Relaxed structures: Zr2AuAl3

In Zr2AuAl3, every Au atom was replaced by Zn, Pd or Ag. Each began in the structure of Zr2AuAl3, and the atoms and the lattice relaxed within its symmetry.

Zr2AuAl3 (R-3m), relaxed in AM05 (Quantum ESPRESSO):
{"group": "R-3m", "cell": {"a": 5.318, "c": 12.77}, "sites": [["Al", "9d", 0, 0.5, 0.5], ["Au", "3a", 0, 0, 0], ["Zr", "6c", 0, 0, 0.3764]]}

Zr2AuAl3 (R-3m), relaxed in GAM (VASP):
{"group": "R-3m", "cell": {"a": 5.334, "c": 12.946}, "sites": [["Al", "9d", 0, 0.5, 0.5], ["Au", "3a", 0, 0, 0], ["Zr", "6c", 0, 0, 0.3763]]}

Zr2AuAl3 (R-3m), relaxed in r2SCAN+SOC (our DFT code):
{"group": "R-3m", "cell": {"a": 5.342, "c": 12.83}, "sites": [["Al", "9d", 0, 0.5, 0.5], ["Au", "3a", 0, 0, 0], ["Zr", "6c", 0, 0, 0.3763]]}

Zr2AuAl3 (R-3m), relaxed in HISS (our DFT code):
{"group": "R-3m", "cell": {"a": 5.33, "c": 12.843}, "sites": [["Al", "9d", 0, 0.5, 0.5], ["Au", "3a", 0, 0, 0], ["Zr", "6c", 0, 0, 0.3761]]}

Zr2ZnAl3 (R-3m), relaxed in r2SCAN (our DFT code):
{"group": "R-3m", "cell": {"a": 5.305, "c": 12.753}, "sites": [["Al", "9d", 0, 0.5, 0.5], ["Zn", "3a", 0, 0, 0], ["Zr", "6c", 0, 0, 0.3757]]}

Zr2ZnAl3 (R-3m), relaxed in PBEsol (our DFT code):
{"group": "R-3m", "cell": {"a": 5.277, "c": 12.668}, "sites": [["Al", "9d", 0, 0.5, 0.5], ["Zn", "3a", 0, 0, 0], ["Zr", "6c", 0, 0, 0.3758]]}

Zr2ZnAl3 (R-3m), relaxed in AM05 (Quantum ESPRESSO):
{"group": "R-3m", "cell": {"a": 5.277, "c": 12.664}, "sites": [["Al", "9d", 0, 0.5, 0.5], ["Zn", "3a", 0, 0, 0], ["Zr", "6c", 0, 0, 0.3759]]}

Zr2ZnAl3 (R-3m), relaxed in GAM (VASP):
{"group": "R-3m", "cell": {"a": 5.288, "c": 12.803}, "sites": [["Al", "9d", 0, 0.5, 0.5], ["Zn", "3a", 0, 0, 0], ["Zr", "6c", 0, 0, 0.3756]]}

Zr2ZnAl3 (R-3m), relaxed in r2SCAN+SOC (our DFT code):
{"group": "R-3m", "cell": {"a": 5.304, "c": 12.757}, "sites": [["Al", "9d", 0, 0.5, 0.5], ["Zn", "3a", 0, 0, 0], ["Zr", "6c", 0, 0, 0.3758]]}

Zr2ZnAl3 (R-3m), relaxed in HSE06 (our DFT code):
{"group": "R-3m", "cell": {"a": 5.31, "c": 12.779}, "sites": [["Al", "9d", 0, 0.5, 0.5], ["Zn", "3a", 0, 0, 0], ["Zr", "6c", 0, 0, 0.3756]]}

Zr2ZnAl3 (R-3m), relaxed in HISS (our DFT code):
{"group": "R-3m", "cell": {"a": 5.3, "c": 12.759}, "sites": [["Al", "9d", 0, 0.5, 0.5], ["Zn", "3a", 0, 0, 0], ["Zr", "6c", 0, 0, 0.3755]]}

Zr2PdAl3 (R-3m), relaxed in AM05 (Quantum ESPRESSO):
{"group": "R-3m", "cell": {"a": 5.318, "c": 12.515}, "sites": [["Al", "9d", 0, 0.5, 0.5], ["Pd", "3a", 0, 0, 0], ["Zr", "6c", 0, 0, 0.3756]]}

Zr2PdAl3 (R-3m), relaxed in GAM (VASP):
{"group": "R-3m", "cell": {"a": 5.325, "c": 12.729}, "sites": [["Al", "9d", 0, 0.5, 0.5], ["Pd", "3a", 0, 0, 0], ["Zr", "6c", 0, 0, 0.3752]]}

Zr2AgAl3 (R-3m), relaxed in PBEsol (our DFT code):
{"group": "R-3m", "cell": {"a": 5.339, "c": 12.766}, "sites": [["Ag", "3a", 0, 0, 0], ["Al", "9d", 0, 0.5, 0.5], ["Zr", "6c", 0, 0, 0.3766]]}

Zr2AgAl3 (R-3m), relaxed in AM05 (Quantum ESPRESSO):
{"group": "R-3m", "cell": {"a": 5.339, "c": 12.772}, "sites": [["Ag", "3a", 0, 0, 0], ["Al", "9d", 0, 0.5, 0.5], ["Zr", "6c", 0, 0, 0.3767]]}

Zr2AgAl3 (R-3m), relaxed in GAM (VASP):
{"group": "R-3m", "cell": {"a": 5.357, "c": 12.95}, "sites": [["Ag", "3a", 0, 0, 0], ["Al", "9d", 0, 0.5, 0.5], ["Zr", "6c", 0, 0, 0.3765]]}

Zr2AgAl3 (R-3m), relaxed in r2SCAN+SOC (our DFT code):
{"group": "R-3m", "cell": {"a": 5.368, "c": 12.867}, "sites": [["Ag", "3a", 0, 0, 0], ["Al", "9d", 0, 0.5, 0.5], ["Zr", "6c", 0, 0, 0.3764]]}

Zr2AgAl3 (R-3m), relaxed in HSE06 (our DFT code):
{"group": "R-3m", "cell": {"a": 5.367, "c": 12.877}, "sites": [["Ag", "3a", 0, 0, 0], ["Al", "9d", 0, 0.5, 0.5], ["Zr", "6c", 0, 0, 0.3764]]}

Zr2AgAl3 (R-3m), relaxed in HISS (our DFT code):
{"group": "R-3m", "cell": {"a": 5.36, "c": 12.873}, "sites": [["Ag", "3a", 0, 0, 0], ["Al", "9d", 0, 0.5, 0.5], ["Zr", "6c", 0, 0, 0.3763]]}
